B4N3P (P-6m2)

The starting structure is that of BN (P6_3/mmc), with 1/4 of the N replaced by P in one ordered arrangement.

We optimised the atoms and lattice with plane-wave PBE+D3(BJ) in VASP, keeping the symmetry. We then ran the hybrid HSE06@PBE (GPAW) on the result. For comparison we relaxed it with the machine-learned potential SevenNet-l3i5+D3(BJ).

Computing times, on virtual CPUs of a shared server
Method | k-points | One run
PBE+D3(BJ) (VASP) | 11×11×2 | not given
r2SCAN+D3(BJ) (VASP) | 11×11×2 | not given
HSE06@PBE (GPAW) | 6×6×1 | 67 s on 2 CPUs
SevenNet-l3i5+D3(BJ) | n/a | 1.1 s on 1 CPU
One run is the wall time to compute the 8-atom cell from scratch, at fixed geometry with those k-points, plus any analysis of its bands, orbitals and charges, which differs between methods.

A machine-learned potential finds that this structure, once disturbed, distorts and gains at least 587 meV per atom. The formation energy's elemental references include orthorhombic P.

Band gap (eV): PBE+D3(BJ) gives 0.27, HSE06@PBE gives 0.38
Formation energy (eV/atom): PBE+D3(BJ) gives −0.261, SevenNet-l3i5+D3(BJ) gives −0.336
Volume per atom (Å³): PBE+D3(BJ) gives 10.69, SevenNet-l3i5+D3(BJ) gives 9.30
Bulk modulus (GPa): PBE+D3(BJ) gives 105
Shear modulus (GPa): PBE+D3(BJ) gives 60
Highest TO phonon at Γ (cm⁻¹): PBE+D3(BJ) gives 1659, SevenNet-l3i5+D3(BJ) gives 1809

The PBE+D3(BJ) gap is so narrow that the bands may be crossed or inverted. The tight-binding model GFN1-xTB disagrees on the band gap, giving 0.00 eV.

At 0 K, PBE+D3(BJ) finds it unstable, with imaginary vibration at the zone centre (down to 482i cm⁻¹).

The crystal is hexagonal (P-6m2). Its primitive cell in POSCAR format:
B4N3P
1.0
2.7217 0 0
-1.3609 2.3571 0
0 0 13.3339
B N P
4 3 1
Direct
0 0 0.2463
0 0 0
0 0 0.7537
0 0 0.5
0.3333 0.6667 0.2467
0.6667 0.3333 0.5
0.3333 0.6667 0.7533
0.6667 0.3333 0